Relaxed structures: SnGe5N8

One point defect at a time was put into SnGe5N8: N vacancy (site 7 of 8); Ge vacancy (site 1 of 5). The perfect cell has 28 atoms. Its lattice was held, and the atoms relaxed.

A neutral N vacancy (site 7 of 8) in SnGe5N8 (Pm), 28-atom cell, spin-polarized, relaxed in PBEsol:
27
Lattice="0 0 6.277 4.0826 7.002 0 -4.1785 7.0575 0" pbc="T T T"
N 2.608 4.779 0.785
N -1.424 6.757 0.785
Ge 1.643 8.323 0.785
Sn -1.741 8.769 0.785
N 0.173 9.469 0.785
Ge 0.239 11.311 0.785
Ge -0.465 2.827 2.323
N -0.02 4.637 2.35
Ge 1.708 5.33 2.348
N 1.531 7.207 2.326
N -2.988 9.084 2.301
Ge -1.442 5.805 2.354
N 1.047 11.841 2.365
N -1.265 2.391 3.923
N 2.595 4.787 3.923
N -1.355 6.762 3.923
Ge 1.407 8.205 3.923
Sn -1.916 8.729 3.923
N -0.008 9.411 3.923
Ge 0.22 11.241 3.923
Ge -0.465 2.827 5.523
N -0.02 4.637 5.496
Ge 1.708 5.33 5.498
Ge -1.442 5.805 5.492
N 1.531 7.207 5.52
N -2.988 9.084 5.545
N 1.047 11.841 5.482

A neutral Ge vacancy (site 1 of 5) in SnGe5N8 (Pm), 28-atom cell, spin-polarized, relaxed in PBEsol:
27
Lattice="0 0 6.277 4.0826 7.002 0 -4.1785 7.0575 0" pbc="T T T"
N -1.213 2.472 0.777
N 2.636 4.948 0.779
Ge 1.46 8.284 0.788
Sn -1.875 8.533 0.815
N -0.021 9.394 0.769
Ge 0.181 11.256 0.808
N -1.469 6.539 0.852
N 1.263 2.21 2.354
Ge -0.408 3.031 2.354
N 0.005 4.841 2.354
Ge 1.753 5.45 2.354
N 1.585 7.301 2.354
N 1.107 11.582 2.354
N -1.213 2.472 3.931
N 2.636 4.948 3.928
N -1.469 6.539 3.856
Ge 1.46 8.284 3.92
Sn -1.875 8.533 3.892
N -0.021 9.394 3.939
Ge 0.181 11.256 3.9
Ge -0.317 2.874 5.492
N 0.049 4.668 5.492
Ge 1.743 5.418 5.492
Ge -1.492 5.697 5.492
N 1.494 7.274 5.492
N -2.915 9.065 5.492
N 1.015 11.721 5.492
